Relaxed structures: TaNb2

Biaxial strain was applied to TaNb2 in the (001) plane. Positive strain is tensile. Indices refer to the conventional cell of the ordered crystal (Fmmm). On the cubic axes of the simpler crystal in which Nb and Ta aren't told apart, (001) is of the type {110}. The atoms and the rest of the lattice relaxed, so that the only stress is the imposed one.

TaNb2 (Fmmm), -0.8% biaxial strain in the (001) plane, relaxed in PBE (Quantum ESPRESSO):
{"group": "Fmmm", "cell": {"a": 3.284, "b": 4.66, "c": 14.202}, "sites": [["Nb", "8i", 0, 0, 0.3336], ["Ta", "4a", 0, 0, 0]]}

TaNb2 (Fmmm), -1.6% biaxial strain in the (001) plane, relaxed in PBE (Quantum ESPRESSO):
{"group": "Fmmm", "cell": {"a": 3.258, "b": 4.623, "c": 14.348}, "sites": [["Nb", "8i", 0, 0, 0.3337], ["Ta", "4a", 0, 0, 0]]}

TaNb2 (Fmmm), -2.4% biaxial strain in the (001) plane, relaxed in PBE (Quantum ESPRESSO):
{"group": "Fmmm", "cell": {"a": 3.231, "b": 4.585, "c": 14.494}, "sites": [["Nb", "8i", 0, 0, 0.3338], ["Ta", "4a", 0, 0, 0]]}

TaNb2 (Fmmm), -2.4% biaxial strain in the (001) plane, other dimensions held, relaxed in PBE (Quantum ESPRESSO):
{"group": "Fmmm", "cell": {"a": 3.231, "b": 4.585, "c": 14.057}, "sites": [["Nb", "8i", 0, 0, 0.3334], ["Ta", "4a", 0, 0, 0]]}
